Relaxed structures: PdNi5

In PdNi5, one Ni atom in 30 (next to 9 Ni and 3 Pd) was replaced by Co or Ag. All runs used one cell of 36 atoms, in which the atoms and the lattice relaxed.

PdNi5 (C2/m), spin-polarized, relaxed in PBEsol:
{"group": "C2/m", "cell": {"a": 8.284, "b": 2.541, "c": 7.015, "beta": 114.63}, "sites": [["Ni", "2a", 0, 0, 0], ["Ni", "4i", 0.1662, 0.5, 0.3214], ["Ni", "4i", 0.1696, 0.5, 0.8438], ["Pd", "2c", 0, 0, 0.5]]}

Co substituting for Ni (next to 9 Ni and 3 Pd) in PdNi5 (C2/m), 1 in 30, spin-polarized, relaxed in PBEsol:
36
Lattice="1.1745 3.8111 6.3843 1.1745 -3.8111 6.3843 8.2882 0 0.0574" pbc="T T T"
Ni 2.268 0 1.011
Ni 4.562 0 2.08
Pd 2.659 -1.27 3.207
Pd 6.804 0 3.237
Pd 2.659 1.27 3.207
Ni 9.04 -2.528 4.386
Ni 4.896 -1.27 4.361
Co 9.04 0 4.396
Ni 4.896 1.27 4.361
Ni 9.04 2.528 4.386
Ni 3.045 -2.542 5.401
Ni 7.195 -1.266 5.429
Ni 3.039 0 5.399
Ni 7.195 1.266 5.429
Ni 3.045 2.542 5.401
Ni 5.316 -2.543 6.414
Ni 1.174 -1.264 6.375
Ni 5.323 0 6.415
Ni 1.174 1.264 6.375
Ni 5.316 2.543 6.414
Ni 7.593 -2.54 7.426
Ni 3.448 -1.271 7.396
Ni 7.599 0 7.428
Ni 3.448 1.271 7.396
Ni 7.593 2.54 7.426
Ni 1.598 -2.547 8.446
Ni 1.597 0 8.438
Ni 1.598 2.547 8.446
Ni 5.743 -1.268 8.464
Ni 5.743 1.268 8.464
Pd 7.976 -1.27 9.62
Pd 3.832 0 9.592
Pd 7.976 1.27 9.62
Ni 6.07 0 10.744
Ni 8.366 0 11.813
Ni 10.636 0 12.824

Ag substituting for Ni (next to 9 Ni and 3 Pd) in PdNi5 (C2/m), 1 in 30, spin-polarized, relaxed in PBEsol:
36
Lattice="1.1809 3.8294 6.4183 1.1809 -3.8294 6.4183 8.3293 0 0.0586" pbc="T T T"
Ni 8.325 0 0.072
Ni 2.271 0 1.014
Ni 4.576 0 2.054
Pd 2.724 -1.292 3.191
Pd 6.756 0 3.226
Pd 2.724 1.292 3.191
Ni 4.919 -1.292 4.393
Ag 9.07 0 4.413
Ni 4.919 1.292 4.393
Ni 3.052 -2.553 5.424
Ni 3.109 0 5.442
Ni 3.052 2.553 5.424
Ni 7.162 -1.319 5.483
Ni 7.162 1.319 5.483
Ni 5.322 -2.561 6.45
Ni 5.347 0 6.45
Ni 5.322 2.561 6.45
Ni 1.196 -1.314 6.475
Ni 1.196 1.314 6.475
Ni 3.471 -1.274 7.434
Ni 3.471 1.274 7.434
Ni 7.628 -2.556 7.463
Ni 7.645 0 7.451
Ni 7.628 2.556 7.463
Ni 1.604 -2.543 8.469
Ni 5.796 -1.267 8.494
Ni 1.621 0 8.492
Ni 5.796 1.267 8.494
Ni 1.604 2.543 8.469
Pd 3.876 0 9.631
Pd 8.032 -1.277 9.671
Pd 8.032 1.277 9.671
Ni 10.277 -1.222 10.84
Ni 6.107 0 10.798
Ni 10.277 1.222 10.84
Ni 8.392 0 11.884
